Relaxed structures: Ca2Ni2Al

In Ca2Ni2Al, every Ca atom was replaced by Mg, Sr or Ba. Each began in the structure of Ca2Ni2Al, and the atoms and the lattice relaxed within its symmetry.

Ca2Ni2Al (Immm), relaxed in PBEsol (VASP):
{"group": "Immm", "cell": {"a": 4.015, "b": 5.345, "c": 8.889}, "sites": [["Al", "2b", 0, 0.5, 0.5], ["Ca", "4i", 0, 0, 0.3034], ["Ni", "4g", 0, 0.2536, 0]]}

Ca2Ni2Al (Immm), relaxed in BEEF-vdW (VASP):
{"group": "Immm", "cell": {"a": 4.077, "b": 5.508, "c": 9.009}, "sites": [["Al", "2b", 0, 0.5, 0.5], ["Ca", "4i", 0, 0, 0.3041], ["Ni", "4g", 0, 0.2488, 0]]}

Mg2Ni2Al (Immm), relaxed in PBEsol (VASP):
{"group": "Immm", "cell": {"a": 3.832, "b": 5.096, "c": 7.711}, "sites": [["Al", "2b", 0, 0.5, 0.5], ["Mg", "4i", 0, 0, 0.3015], ["Ni", "4g", 0, 0.2663, 0]]}

Mg2Ni2Al (Immm), relaxed in BEEF-vdW (VASP):
{"group": "Immm", "cell": {"a": 3.889, "b": 5.201, "c": 7.751}, "sites": [["Al", "2b", 0, 0.5, 0.5], ["Mg", "4i", 0, 0, 0.3019], ["Ni", "4g", 0, 0.2649, 0]]}

Sr2Ni2Al (Immm), relaxed in PBEsol (VASP):
{"group": "Immm", "cell": {"a": 4.136, "b": 5.741, "c": 9.414}, "sites": [["Al", "2b", 0, 0.5, 0.5], ["Ni", "4g", 0, 0.2154, 0], ["Sr", "4i", 0, 0, 0.3104]]}

Sr2Ni2Al (Immm), relaxed in BEEF-vdW (VASP):
{"group": "Immm", "cell": {"a": 4.2, "b": 5.926, "c": 9.54}, "sites": [["Al", "2b", 0, 0.5, 0.5], ["Ni", "4g", 0, 0.2136, 0], ["Sr", "4i", 0, 0, 0.3099]]}

Ba2Ni2Al (Immm), relaxed in PBEsol (VASP):
{"group": "Immm", "cell": {"a": 4.204, "b": 6.091, "c": 9.688}, "sites": [["Al", "2b", 0, 0.5, 0.5], ["Ba", "4i", 0, 0, 0.3153], ["Ni", "4g", 0, 0.1961, 0]]}

Ba2Ni2Al (Immm), relaxed in BEEF-vdW (VASP):
{"group": "Immm", "cell": {"a": 4.278, "b": 6.366, "c": 9.859}, "sites": [["Al", "2b", 0, 0.5, 0.5], ["Ba", "4i", 0, 0, 0.3142], ["Ni", "4g", 0, 0.1918, 0]]}

Ba2Ni2Al (Immm), held on the lattice of Ca2Ni2Al, relaxed in r2SCAN (VASP):
{"group": "Immm", "cell": {"a": 4.014, "b": 5.444, "c": 9.017}, "sites": [["Al", "2b", 0, 0.5, 0.5], ["Ba", "4i", 0, 0, 0.3044], ["Ni", "4g", 0, 0.2385, 0]]}

Ba2Ni2Al (Immm), held on the lattice of Ca2Ni2Al, relaxed in PBEsol (VASP):
{"group": "Immm", "cell": {"a": 4.015, "b": 5.344, "c": 8.889}, "sites": [["Al", "2b", 0, 0.5, 0.5], ["Ba", "4i", 0, 0, 0.3014], ["Ni", "4g", 0, 0.2486, 0]]}

Ba2Ni2Al (Immm), held on the lattice of Ca2Ni2Al, relaxed in BEEF-vdW (VASP):
{"group": "Immm", "cell": {"a": 4.077, "b": 5.508, "c": 9.009}, "sites": [["Al", "2b", 0, 0.5, 0.5], ["Ba", "4i", 0, 0, 0.3028], ["Ni", "4g", 0, 0.242, 0]]}
